Crystal record: W2V5N7 (P-6m2)

This crystal was built from W2Mo5P7 (P-6m2; itself made from MoP by substitution) by replacing P by N, then replacing Mo by V.

How was it computed?
Structure relaxed by PBE in the program VASP. Relaxed separately: the machine-learned potential PET-OMAD-S.

Computing times, on virtual CPUs of a shared server
Method | k-points | One run
PBE (VASP) | 14×14×2 | 2.8 min on 4 CPUs
PET-OMAD-S | n/a | under 1 s on 1 CPU
One run is the wall time to compute the 14-atom cell from scratch, at fixed geometry with those k-points, plus any analysis of its bands, orbitals and charges, which differs between methods.

The density of states is a broadened average over interpolated bands, and can be 20% or more from the value at the Fermi level itself.

Where are the atoms?
The crystal is hexagonal (P-6m2). Its primitive cell in POSCAR format:
W2V5N7
1.0
-1.3962 -2.4182 0
2.7923 0 0
0 0 19.0237
N V W
7 5 2
Direct
0.3333 0.6667 0.9306
0.3333 0.6667 0.0694
0.3333 0.6667 0.2083
0.3333 0.6667 0.3477
0.3333 0.6667 0.5
0.3333 0.6667 0.6523
0.3333 0.6667 0.7917
0 0 0.8615
0 0 0
0 0 0.1385
0 0 0.2768
0 0 0.7232
0 0 0.4228
0 0 0.5772

What does the calculation predict?
Method | Formation energy (eV/atom) | Volume per atom (Å³) | Bulk modulus (GPa) | Density of states within 0.4 eV of E_F (states/eV per atom)
PBE | −0.878 | 9.18 | n/a | 0.34
PET-OMAD-S | −1.111 | 8.90 | 325 | n/a

It has no band gap in PBE, and the states at the Fermi level are mainly V d and W d.

What is known of its stability?
At 0 K, PET-OMAD-S finds no imaginary vibration in a supercell of 56 atoms.